Computed properties of In4BiTe3 (I4/mmm)

The starting structure is a calculated one from the Alexandria database (agm002154844).

We optimised the atoms and lattice with plane-wave r2SCAN in our DFT code, keeping the symmetry. We then ran RPA@r2SCAN (VASP) on the result. For comparison we relaxed it with PBEsol (our DFT code) and the machine-learned potential PET-MAD-S 1.6.

Computing times, on virtual CPUs of a shared AMD EPYC server
Method | k-points | One run
r2SCAN (our DFT code) | 9×9×9 | 2.1 min on 1 CPU
r2SCAN (VASP) | 9×9×9 | not given
PBEsol (our DFT code) | 9×9×9 | 81 s on 1 CPU
OFR2 (VASP) | 9×9×9 | not given
r2SCAN+SOC (our DFT code) | 9×9×9 | 98 s on 4 CPUs
HSE06 (our DFT code) | 7×7×7 | 1.8 min on 12 CPUs
HISS (our DFT code) | 7×7×7 | 70 s on 12 CPUs
RPA@r2SCAN (VASP) | n/a | not given
PET-MAD-S 1.6 | n/a | under 1 s on 1 CPU
One run is the wall time to compute the 8-atom cell from scratch, at fixed geometry with those k-points, plus any analysis of its bands, orbitals and charges, which differs between methods. The RPA's time for a cell covers about twenty starts of its program, on the primitive cell and several k-meshes, which count as one run.

The RPA's numerical error is about 5 meV per atom in a crystal with a clear gap and 15 in one without, or at times three times that, so it doesn't resolve smaller differences. The density of states is a broadened average over interpolated bands, and can be 20% or more from the value at the Fermi level itself.

The crystal is tetragonal (I4/mmm). Its primitive cell in extended XYZ format, in Å:
8
Lattice="-3.116 3.116 6.2342 3.116 -3.116 6.2342 3.116 3.116 -6.2342" pbc="T T T"
In 0 3.116 0
In 3.116 0 0
In 0 0 3.118
In 0 0 9.35
Te 0 0 6.234
Te 0 3.116 3.117
Te 3.116 0 3.117
Bi 0 0 0

At 0 K, PBEsol finds no imaginary vibration at the zone centre.

Property | r2SCAN | PBEsol | RPA@r2SCAN | PET-MAD-S 1.6
Formation energy (eV/atom) | −0.309 | −0.218 | −0.276 | −0.329
Volume per atom (Å³) | 30.26 | 29.30 | n/a | 30.22
Bulk modulus (GPa) | n/a | n/a | n/a | 47
Density of states at E_F (states/eV per atom) | 0.36 | 0.36 | n/a | n/a
Highest phonon at Γ (cm⁻¹) | n/a | 119 | n/a | 122

It has no band gap in r2SCAN, and the states at the Fermi level are mainly In s and Te p. It has none in HSE06 or HISS either.